Computed properties of Fe8CuNi3 (P-3m1)

This crystal was modelled from Fe8PtNi3 (P-3m1; itself made from Fe2Ni by substitution) by replacing Pt by Cu.

We optimised the atoms and lattice with plane-wave PBEsol in VASP, keeping the symmetry. For comparison we relaxed it with the machine-learned potential SevenNet-0 and r2SCAN (GPAW).

Computing times, on virtual CPUs of a shared server
Method | k-points | One run
PBEsol (VASP) | 13×13×1 | not given
r2SCAN (GPAW) | 13×13×1 | 12 min on 8 CPUs
SevenNet-0 | n/a | under 1 s on 1 CPU
One run is the wall time to compute the 12-atom cell from scratch, at fixed geometry with those k-points, plus any analysis of its bands, orbitals and charges, which differs between methods.

A machine-learned potential finds that this structure, once disturbed, distorts and gains at least 50 meV per atom. The density of states is a broadened average over interpolated bands, and can be 20% or more from the value at the Fermi level itself. The spins were started parallel, and another order may lie lower.

Property | Method and value
Formation energy (eV/atom) | PBEsol gives 0.089, SevenNet-0 gives 0.029
Spin moment per atom (μB) | PBEsol gives 1.82, r2SCAN gives 2.07
Volume per atom (Å³) | PBEsol gives 11.06, SevenNet-0 gives 11.62, r2SCAN gives 11.74
Bulk modulus (GPa) | SevenNet-0 gives 85
Density of states within 0.4 eV of E_F (states/eV per atom) | PBEsol gives 1.13, r2SCAN gives 0.83

It has no band gap in PBEsol, and the states at the Fermi level are mainly Fe d and Ni d. The force field EAM disagrees on the bulk modulus, giving 133 GPa.

At 0 K, SevenNet-0 finds no imaginary vibration at the zone centre. In PBEsol it is unstable against its elements.

The crystal is trigonal (P-3m1). Its primitive cell in POSCAR format:
Fe8CuNi3
1.0
0 2.1496 1.2411
0 -2.1496 1.2411
24.8653 0 0
Fe Ni Cu
8 3 1
Direct
0.3333 0.6667 0.9185
0.6667 0.3333 0.8331
0.3333 0.6667 0.1669
0.6667 0.3333 0.0815
0.3333 0.6667 0.4151
0.6667 0.3333 0.3298
0.3333 0.6667 0.6702
0.6667 0.3333 0.5849
0 0 0.7516
0 0 0
0 0 0.2484
0 0 0.5